CaY2Cu (P4/mmm)

This crystal was modelled from LaY2Cu (P4/mmm) by replacing La by Ca.

Method
Structure relaxed by r2SCAN in our DFT code. Relaxed separately: PBEsol (our DFT code).

Computing times, on virtual CPUs of a shared AMD EPYC server
Method | k-points | One run
r2SCAN (our DFT code) | 10×10×4 | 43 s on 1 CPU
PBEsol (our DFT code) | 10×10×4 | 22 s on 1 CPU
TM (VASP) | 10×10×4 | not given
SCAN (GPAW) | 10×10×4 | not given
HSE06 (our DFT code) | 8×8×3 | 50 s on 2 CPUs
One run is the wall time to compute the 4-atom cell from scratch, at fixed geometry with those k-points, plus any analysis of its bands, orbitals and charges, which differs between methods.

The plasma energy is the unscreened one, from the bands' slopes on the Fermi surface, which was sampled on a fine grid of its own, and not on the k-mesh. It is not the plasmon's energy, which is shifted by transitions between bands. Among metals that have been measured, Drude fits to optical data mostly come within 10% of such values for simple and noble metals. They are up to about 40% lower for transition metals and their compounds, and lower still for strongly correlated ones. The mean over directions is a root mean square. The resistivity is only the part that phonons cause in a perfect, ordered crystal, by the Boltzmann equation with harmonic phonons and no thermal expansion. In tests, half of 74 compounds measured 1.1 to 2 times r2SCAN's value, or 1.2 to 2.1 times PBEsol's, in part from their defects. A quarter measured more, carbides often several times as much, and a few about a third less than was computed. With a mean free path under about 3 nm a real metal's resistivity begins to saturate. That is left out, and may be why PBEsol puts titanium's and vanadium's about 25% high. Vanadium's is 60% high in r2SCAN, which makes its coupling too strong. The mean over directions is the inverse of the mean conductivity, and is near a polycrystal's value.

Structure
The crystal is tetragonal, P4/mmm (No. 123), with a = 3.537 Å, c = 9.334 Å. Its sites are Cu 1b (0, 0, 1/2); Y 2h (1/2, 1/2, 0.325); Ca 1a (0, 0, 0).

Stability
At 0 K, r2SCAN finds no imaginary vibration in a supercell of 128 atoms.

Properties
Property | Method and value
Formation energy (eV/atom) | r2SCAN gives −0.062, PBEsol gives −0.036
Volume per atom (Å³) | r2SCAN gives 29.19, PBEsol gives 27.81
Resistivity from phonons at 300 K (mean over directions), in μΩ cm | r2SCAN gives 49.7, PBEsol gives 83.0
Drude plasma energy (mean over directions), in eV | r2SCAN gives 2.87, PBEsol gives 2.69

It has no band gap in r2SCAN. It has none in HSE06 either.